Relaxed structures: SnSi4C

Biaxial strain was applied to SnSi4C in the (0001) plane. Positive strain is tensile. Indices refer to the conventional cell of the ordered crystal (P3m1). The atoms and the rest of the lattice relaxed, so that the only stress is the imposed one.

SnSi4C (P3m1), relaxed in PBEsol (GPAW):
{"group": "P3m1", "cell": {"a": 3.672, "c": 9.46}, "sites": [["C", "1a", 0, 0, 0.1728], ["Si", "1a", 0, 0, 0.375], ["Si", "1b", "1/3", "2/3", 0.4672], ["Si", "1c", "2/3", "1/3", 0.1223], ["Si", "1c", "2/3", "1/3", 0.875], ["Sn", "1b", "1/3", "2/3", 0.7376]]}

SnSi4C (P3m1), -1.6% biaxial strain in the (0001) plane, relaxed in r2SCAN (VASP):
{"group": "P3m1", "cell": {"a": 3.662, "c": 9.463}, "sites": [["C", "1a", 0, 0, 0.1743], ["Si", "1a", 0, 0, 0.3762], ["Si", "1b", "1/3", "2/3", 0.4684], ["Si", "1c", "2/3", "1/3", 0.1188], ["Si", "1c", "2/3", "1/3", 0.8731], ["Sn", "1b", "1/3", "2/3", 0.7391]]}

SnSi4C (P3m1), -1.6% biaxial strain in the (0001) plane, relaxed in PBEsol (GPAW):
{"group": "P3m1", "cell": {"a": 3.613, "c": 9.585}, "sites": [["C", "1a", 0, 0, 0.1732], ["Si", "1a", 0, 0, 0.3733], ["Si", "1b", "1/3", "2/3", 0.4677], ["Si", "1c", "2/3", "1/3", 0.1231], ["Si", "1c", "2/3", "1/3", 0.8783], ["Sn", "1b", "1/3", "2/3", 0.7344]]}

SnSi4C (P3m1), -0.8% biaxial strain in the (0001) plane, relaxed in r2SCAN (VASP):
{"group": "P3m1", "cell": {"a": 3.692, "c": 9.424}, "sites": [["C", "1a", 0, 0, 0.1744], ["Si", "1a", 0, 0, 0.377], ["Si", "1b", "1/3", "2/3", 0.4682], ["Si", "1c", "2/3", "1/3", 0.1185], ["Si", "1c", "2/3", "1/3", 0.8718], ["Sn", "1b", "1/3", "2/3", 0.7403]]}

SnSi4C (P3m1), -0.8% biaxial strain in the (0001) plane, relaxed in PBEsol (GPAW):
{"group": "P3m1", "cell": {"a": 3.643, "c": 9.515}, "sites": [["C", "1a", 0, 0, 0.1729], ["Si", "1a", 0, 0, 0.3741], ["Si", "1b", "1/3", "2/3", 0.4674], ["Si", "1c", "2/3", "1/3", 0.1227], ["Si", "1c", "2/3", "1/3", 0.8766], ["Sn", "1b", "1/3", "2/3", 0.7362]]}

SnSi4C (P3m1), +0.8% biaxial strain in the (0001) plane, relaxed in r2SCAN (VASP):
{"group": "P3m1", "cell": {"a": 3.751, "c": 9.362}, "sites": [["C", "1a", 0, 0, 0.1746], ["Si", "1a", 0, 0, 0.3783], ["Si", "1b", "1/3", "2/3", 0.4676], ["Si", "1c", "2/3", "1/3", 0.1179], ["Si", "1c", "2/3", "1/3", 0.8695], ["Sn", "1b", "1/3", "2/3", 0.7421]]}

SnSi4C (P3m1), +0.8% biaxial strain in the (0001) plane, relaxed in PBEsol (GPAW):
{"group": "P3m1", "cell": {"a": 3.702, "c": 9.413}, "sites": [["C", "1a", 0, 0, 0.1729], ["Si", "1a", 0, 0, 0.3759], ["Si", "1b", "1/3", "2/3", 0.467], ["Si", "1c", "2/3", "1/3", 0.1218], ["Si", "1c", "2/3", "1/3", 0.8735], ["Sn", "1b", "1/3", "2/3", 0.7389]]}

SnSi4C (P3m1), +1.6% biaxial strain in the (0001) plane, relaxed in r2SCAN (VASP):
{"group": "P3m1", "cell": {"a": 3.781, "c": 9.334}, "sites": [["C", "1a", 0, 0, 0.1747], ["Si", "1a", 0, 0, 0.3789], ["Si", "1b", "1/3", "2/3", 0.4673], ["Si", "1c", "2/3", "1/3", 0.1177], ["Si", "1c", "2/3", "1/3", 0.8685], ["Sn", "1b", "1/3", "2/3", 0.7429]]}

SnSi4C (P3m1), +1.6% biaxial strain in the (0001) plane, relaxed in PBEsol (GPAW):
{"group": "P3m1", "cell": {"a": 3.731, "c": 9.374}, "sites": [["C", "1a", 0, 0, 0.1729], ["Si", "1a", 0, 0, 0.3767], ["Si", "1b", "1/3", "2/3", 0.4668], ["Si", "1c", "2/3", "1/3", 0.1213], ["Si", "1c", "2/3", "1/3", 0.8722], ["Sn", "1b", "1/3", "2/3", 0.74]]}

SnSi4C (P3m1), +1.6% biaxial strain in the (0001) plane, other dimensions held, relaxed in r2SCAN (VASP):
{"group": "P3m1", "cell": {"a": 3.781, "c": 9.391}, "sites": [["C", "1a", 0, 0, 0.175], ["Si", "1a", 0, 0, 0.3785], ["Si", "1b", "1/3", "2/3", 0.4674], ["Si", "1c", "2/3", "1/3", 0.1176], ["Si", "1c", "2/3", "1/3", 0.8687], ["Sn", "1b", "1/3", "2/3", 0.7428]]}

SnSi4C (P3m1), +1.6% biaxial strain in the (0001) plane, other dimensions held, relaxed in PBEsol (GPAW):
{"group": "P3m1", "cell": {"a": 3.731, "c": 9.46}, "sites": [["C", "1a", 0, 0, 0.1736], ["Si", "1a", 0, 0, 0.3763], ["Si", "1b", "1/3", "2/3", 0.4669], ["Si", "1c", "2/3", "1/3", 0.121], ["Si", "1c", "2/3", "1/3", 0.8725], ["Sn", "1b", "1/3", "2/3", 0.7397]]}
